Relaxed structures: Ba2CuO4

Films of Ba2CuO4 with (001) faces were cut to different thicknesses. Each has the bulk's composition, and bare surfaces. Indices refer to the conventional cell of the ordered crystal (I4/mmm). The in-plane lattice was held at the bulk's, and all atoms relaxed.

Ba2CuO4 (I4/mmm), relaxed in r2SCAN+D3(BJ)-ATM (our DFT code):
{"group": "I4/mmm", "cell": {"a": 3.997, "c": 12.875}, "sites": [["Ba", "4e", 0, 0, 0.358], ["Cu", "2a", 0, 0, 0], ["O", "4c", 0, 0.5, 0], ["O", "4e", 0, 0, 0.1473]]}

Ba2CuO4 (I4/mmm), relaxed in WC (SIESTA):
{"group": "I4/mmm", "cell": {"a": 4.004, "c": 12.852}, "sites": [["Ba", "4e", 0, 0, 0.3584], ["Cu", "2a", 0, 0, 0], ["O", "4c", 0, 0.5, 0], ["O", "4e", 0, 0, 0.15]]}

The (001) surface of Ba2CuO4 (I4/mmm), 6.4 Å film, relaxed in r2SCAN (our DFT code):
7
Lattice="4.0105 0 0 0 4.0105 0 0 0 16.803" pbc="T T F"
O 2.005 2.005 6.513
Ba 0 0 6.58
O 2.005 0 8.402
O 0 2.005 8.402
Cu 2.005 2.005 8.402
Ba 0 0 10.223
O 2.005 2.005 10.29

The (001) surface of Ba2CuO4 (I4/mmm), 6.4 Å film, relaxed in PBEsol (our DFT code):
7
Lattice="3.9813 0 0 0 3.9813 0 0 0 16.803" pbc="T T F"
O 1.991 1.991 6.515
Ba 0 0 6.602
O 1.991 0 8.402
O 0 1.991 8.402
Cu 1.991 1.991 8.402
Ba 0 0 10.201
O 1.991 1.991 10.288

The (001) surface of Ba2CuO4 (I4/mmm), 6.4 Å film, relaxed in r2SCAN+D3(BJ)-ATM (our DFT code):
7
Lattice="3.9969 0 0 0 3.9969 0 0 0 16.803" pbc="T T F"
O 1.998 1.998 6.513
Ba 0 0 6.578
O 1.998 0 8.402
O 0 1.998 8.402
Cu 1.998 1.998 8.402
Ba 0 0 10.225
O 1.998 1.998 10.29

The (001) surface of Ba2CuO4 (I4/mmm), 6.4 Å film, relaxed in WC (SIESTA):
7
Lattice="4.0031 0 0 0 4.0031 0 0 0 16.803" pbc="T T F"
O 2.002 2.002 6.488
Ba 0 0 6.595
O 2.002 0 8.402
O 0 2.002 8.402
Cu 2.002 2.002 8.402
Ba 0 0 10.208
O 2.002 2.002 10.315

The (001) surface of Ba2CuO4 (I4/mmm), 12.8 Å film, relaxed in r2SCAN (our DFT code):
14
Lattice="4.0105 0 0 0 4.0105 0 0 0 23.1828" pbc="T T F"
Ba 0 0 6.544
O 2.005 2.005 6.482
O 2.005 0 8.341
O 0 2.005 8.341
Cu 2.005 2.005 8.366
Ba 0 0 10.193
O 2.005 2.005 10.268
O 0 0 12.915
Ba 2.005 2.005 12.99
Cu 0 0 14.817
O 2.005 0 14.842
O 0 2.005 14.842
Ba 2.005 2.005 16.639
O 0 0 16.701

The (001) surface of Ba2CuO4 (I4/mmm), 12.8 Å film, relaxed in PBEsol (our DFT code):
14
Lattice="3.9813 0 0 0 3.9813 0 0 0 23.1828" pbc="T T F"
O 1.991 1.991 6.524
Ba 0 0 6.605
O 1.991 0 8.378
O 0 1.991 8.378
Cu 1.991 1.991 8.409
Ba 0 0 10.212
O 1.991 1.991 10.311
O 0 0 12.872
Ba 1.991 1.991 12.971
Cu 0 0 14.774
O 1.991 0 14.805
O 0 1.991 14.805
Ba 1.991 1.991 16.578
O 0 0 16.659

The (001) surface of Ba2CuO4 (I4/mmm), 12.8 Å film, relaxed in r2SCAN+D3(BJ)-ATM (our DFT code):
14
Lattice="3.9969 0 0 0 3.9969 0 0 0 23.1828" pbc="T T F"
Ba 0 0 6.549
O 1.998 1.998 6.488
O 1.998 0 8.349
O 0 1.998 8.349
Cu 1.998 1.998 8.373
Ba 0 0 10.2
O 1.998 1.998 10.274
O 0 0 12.909
Ba 1.998 1.998 12.983
Cu 0 0 14.809
O 1.998 0 14.834
O 0 1.998 14.834
Ba 1.998 1.998 16.634
O 0 0 16.695

The (001) surface of Ba2CuO4 (I4/mmm), 12.8 Å film, relaxed in WC (SIESTA):
14
Lattice="4.0031 0 0 0 4.0031 0 0 0 23.1828" pbc="T T F"
O 2.002 2.002 6.472
Ba 0 0 6.574
O 2.002 0 8.353
O 0 2.002 8.353
Cu 2.002 2.002 8.384
Ba 0 0 10.199
O 2.002 2.002 10.312
O 0 0 12.87
Ba 2.002 2.002 12.983
Cu 0 0 14.799
O 2.002 0 14.83
O 0 2.002 14.83
Ba 2.002 2.002 16.609
O 0 0 16.711

The (001) surface of Ba2CuO4 (I4/mmm), 19.1 Å film, relaxed in r2SCAN (our DFT code):
21
Lattice="4.0105 0 0 0 4.0105 0 0 0 29.5626" pbc="T T F"
O 2.005 2.005 6.441
Ba 0 0 6.504
O 2.005 0 8.302
O 0 2.005 8.302
Cu 2.005 2.005 8.326
Ba 0 0 10.154
O 2.005 2.005 10.227
O 0 0 12.881
Ba 2.005 2.005 12.955
Cu 0 0 14.781
O 2.005 0 14.781
O 0 2.005 14.781
Ba 2.005 2.005 16.608
O 0 0 16.681
O 2.005 2.005 19.336
Ba 0 0 19.409
Cu 2.005 2.005 21.236
O 2.005 0 21.261
O 0 2.005 21.261
Ba 0 0 23.059
O 2.005 2.005 23.121

The (001) surface of Ba2CuO4 (I4/mmm), 19.1 Å film, relaxed in PBEsol (our DFT code):
21
Lattice="3.9813 0 0 0 3.9813 0 0 0 29.5626" pbc="T T F"
O 1.991 1.991 6.526
Ba 0 0 6.608
O 1.991 0 8.382
O 0 1.991 8.382
Cu 1.991 1.991 8.411
Ba 0 0 10.216
O 1.991 1.991 10.312
O 0 0 12.879
Ba 1.991 1.991 12.976
Cu 0 0 14.781
O 1.991 0 14.781
O 0 1.991 14.781
Ba 1.991 1.991 16.587
O 0 0 16.684
Ba 0 0 19.346
O 1.991 1.991 19.251
O 1.991 0 21.18
O 0 1.991 21.18
Cu 1.991 1.991 21.151
Ba 0 0 22.955
O 1.991 1.991 23.037

The (001) surface of Ba2CuO4 (I4/mmm), 19.1 Å film, relaxed in r2SCAN+D3(BJ)-ATM (our DFT code):
21
Lattice="3.9969 0 0 0 3.9969 0 0 0 29.5626" pbc="T T F"
Ba 0 0 6.52
O 1.998 1.998 6.459
O 1.998 0 8.321
O 0 1.998 8.321
Cu 1.998 1.998 8.344
Ba 0 0 10.173
O 1.998 1.998 10.243
O 0 0 12.883
Ba 1.998 1.998 12.956
Cu 0 0 14.781
O 1.998 0 14.781
O 0 1.998 14.781
Ba 1.998 1.998 16.607
O 0 0 16.679
O 1.998 1.998 19.32
Ba 0 0 19.39
O 1.998 0 21.242
O 0 1.998 21.242
Cu 1.998 1.998 21.219
Ba 0 0 23.043
O 1.998 1.998 23.104

The (001) surface of Ba2CuO4 (I4/mmm), 19.1 Å film, relaxed in WC (SIESTA):
21
Lattice="4.0031 0 0 0 4.0031 0 0 0 29.5626" pbc="T T F"
O 2.002 2.002 6.447
Ba 0 0 6.551
O 2.002 0 8.33
O 0 2.002 8.33
Cu 2.002 2.002 8.36
Ba 0 0 10.177
O 2.002 2.002 10.287
O 0 0 12.851
Ba 2.002 2.002 12.965
Cu 0 0 14.781
O 2.002 0 14.781
O 0 2.002 14.781
Ba 2.002 2.002 16.598
O 0 0 16.712
O 2.002 2.002 19.276
Ba 0 0 19.385
O 2.002 0 21.232
O 0 2.002 21.232
Cu 2.002 2.002 21.203
Ba 0 0 23.012
O 2.002 2.002 23.116
